Relaxed structures: PtAu

Films of PtAu with (11-20) faces were cut to different thicknesses. Each has the bulk's composition, and bare surfaces. The in-plane lattice was held at the bulk's, and all atoms relaxed.

The (11-20) surface of PtAu (P-6m2), 5.6 Å film, relaxed in r2SCAN (VASP):
8
Lattice="4.8289 0 0 0 4.8549 0 0 0 17.1746" pbc="T T F"
Au 2.414 2.581 6.516
Pt 0 3.878 6.8
Au 2.414 0.152 7.666
Pt 0 1.48 7.652
Au 2.414 2.58 9.509
Pt 0 3.908 9.523
Pt 0 1.451 10.375
Au 2.414 0.153 10.658

The (11-20) surface of PtAu (P-6m2), 7.0 Å film, relaxed in r2SCAN (VASP):
10
Lattice="4.8289 0 0 0 4.8549 0 0 0 18.5661" pbc="T T F"
Au 2.414 2.577 6.424
Pt 0 3.893 6.72
Au 2.414 0.148 7.599
Pt 0 1.493 7.885
Au 2.414 2.481 9.283
Pt 0 3.953 9.283
Pt 0 1.493 10.681
Au 2.414 0.148 10.967
Pt 0 3.893 11.846
Au 2.414 2.577 12.142

The (11-20) surface of PtAu (P-6m2), 8.3 Å film, relaxed in r2SCAN (VASP):
12
Lattice="4.8289 0 0 0 4.8549 0 0 0 19.9577" pbc="T T F"
Au 2.414 2.576 6.39
Pt 0 3.868 6.757
Au 2.414 0.15 7.581
Pt 0 1.493 7.939
Au 2.414 2.494 9.273
Pt 0 3.984 9.338
Pt 0 1.556 10.62
Au 2.414 0.067 10.685
Pt 0 3.92 12.019
Au 2.414 2.578 12.376
Pt 0 1.44 13.201
Au 2.414 0.149 13.568

The (11-20) surface of PtAu (P-6m2), 9.7 Å film, relaxed in r2SCAN (VASP):
14
Lattice="4.8289 0 0 0 4.8549 0 0 0 21.3492" pbc="T T F"
Au 2.414 2.593 6.35
Pt 0 3.866 6.746
Au 2.414 0.164 7.512
Pt 0 1.486 7.953
Au 2.414 2.486 9.212
Pt 0 3.976 9.365
Au 2.414 0.051 10.675
Pt 0 1.553 10.675
Pt 0 3.976 11.985
Au 2.414 2.486 12.137
Pt 0 1.486 13.396
Au 2.414 0.164 13.837
Pt 0 3.866 14.604
Au 2.414 2.593 14.999
